Relaxed structures: PtPd4InGe

In PtPd4InGe, a fraction x of the In atoms was replaced by Mg. Every composition used one cell of 14 atoms with 2 of these sites, and the atoms and the lattice relaxed.

PtPd4InGe (P4/mmm), relaxed in r2SCAN (VASP):
{"group": "P4/mmm", "cell": {"a": 4.019, "c": 7.028}, "sites": [["Ge", "1b", 0, 0, 0.5], ["In", "1c", 0.5, 0.5, 0], ["Pd", "4i", 0, 0.5, 0.2891], ["Pt", "1a", 0, 0, 0]]}

PtPd4InGe (P4/mmm), relaxed in PBEsol (VASP):
{"group": "P4/mmm", "cell": {"a": 3.994, "c": 6.961}, "sites": [["Ge", "1b", 0, 0, 0.5], ["In", "1c", 0.5, 0.5, 0], ["Pd", "4i", 0, 0.5, 0.2883], ["Pt", "1a", 0, 0, 0]]}

Pt2Pd8MgInGe2 (I4/mmm), relaxed in PBEsol (VASP):
{"group": "I4/mmm", "cell": {"a": 5.623, "c": 13.881}, "sites": [["Ge", "4d", 0, 0.5, 0.25], ["In", "2b", 0, 0, 0.5], ["Mg", "2a", 0, 0, 0], ["Pd", "16m", 0.2493, 0.2493, 0.1435], ["Pt", "4c", 0, 0.5, 0]]}

PtPd4MgGe (P4/mmm), relaxed in r2SCAN (VASP):
{"group": "P4/mmm", "cell": {"a": 3.984, "c": 6.961}, "sites": [["Ge", "1b", 0, 0, 0.5], ["Mg", "1c", 0.5, 0.5, 0], ["Pd", "4i", 0, 0.5, 0.2854], ["Pt", "1a", 0, 0, 0]]}

PtPd4MgGe (P4/mmm), relaxed in PBEsol (VASP):
{"group": "P4/mmm", "cell": {"a": 3.955, "c": 6.924}, "sites": [["Ge", "1b", 0, 0, 0.5], ["Mg", "1c", 0.5, 0.5, 0], ["Pd", "4i", 0, 0.5, 0.2848], ["Pt", "1a", 0, 0, 0]]}
